Relaxed structures: Ti3Co3Ge2Si

Biaxial strain was applied to Ti3Co3Ge2Si in the (10-10) plane. Positive strain is tensile. The atoms and the rest of the lattice relaxed, so that the only stress is the imposed one.

Ti3Co3Ge2Si (P-6), -1.5% biaxial strain in the (10-10) plane, spin-polarized, relaxed in PBE (GPAW):
{"group": "Pm", "cell": {"a": 6.023, "b": 3.708, "c": 6.156, "beta": 119.29}, "sites": [["Co", "1a", 0.419, 0, 0.091], ["Co", "1a", 0.6805, 0, 0.5855], ["Co", "1a", 0.9101, 0, 0.3234], ["Ge", "1a", 0.3336, 0, 0.6659], ["Ge", "1b", 0.6671, 0.5, 0.3342], ["Si", "1a", 0.0003, 0, 0.9997], ["Ti", "1b", 0.0946, 0.5, 0.7701], ["Ti", "1b", 0.2248, 0.5, 0.3259], ["Ti", "1b", 0.67, 0.5, 0.9043]]}

Ti3Co3Ge2Si (P-6), +1.5% biaxial strain in the (10-10) plane, spin-polarized, relaxed in PBE (GPAW):
{"group": "Pm", "cell": {"a": 6.08, "b": 3.821, "c": 6.08, "beta": 118.62}, "sites": [["Co", "1a", 0.4134, 0, 0.3194], ["Co", "1a", 0.6727, 0, 0.0902], ["Co", "1a", 0.9046, 0, 0.5808], ["Ge", "1a", 0.333, 0, 0.6658], ["Ge", "1b", 0.6661, 0.5, 0.3336], ["Si", "1a", 0.9999, 0, 0.9994], ["Ti", "1b", 0.1049, 0.5, 0.3288], ["Ti", "1b", 0.229, 0.5, 0.9016], ["Ti", "1b", 0.6765, 0.5, 0.7803]]}

Ti3Co3Ge2Si (P-6), +3% biaxial strain in the (10-10) plane, other dimensions held, spin-polarized, relaxed in PBE (GPAW):
{"group": "Pm", "cell": {"a": 6.161, "b": 3.878, "c": 6.161, "beta": 118.52}, "sites": [["Co", "1a", 0.0897, 0, 0.6727], ["Co", "1a", 0.3183, 0, 0.4122], ["Co", "1a", 0.5815, 0, 0.9047], ["Ge", "1a", 0.6655, 0, 0.3328], ["Ge", "1b", 0.3337, 0.5, 0.6661], ["Si", "1a", 0.9992, 0, 0.9997], ["Ti", "1b", 0.3284, 0.5, 0.1064], ["Ti", "1b", 0.7827, 0.5, 0.6775], ["Ti", "1b", 0.9009, 0.5, 0.2279]]}
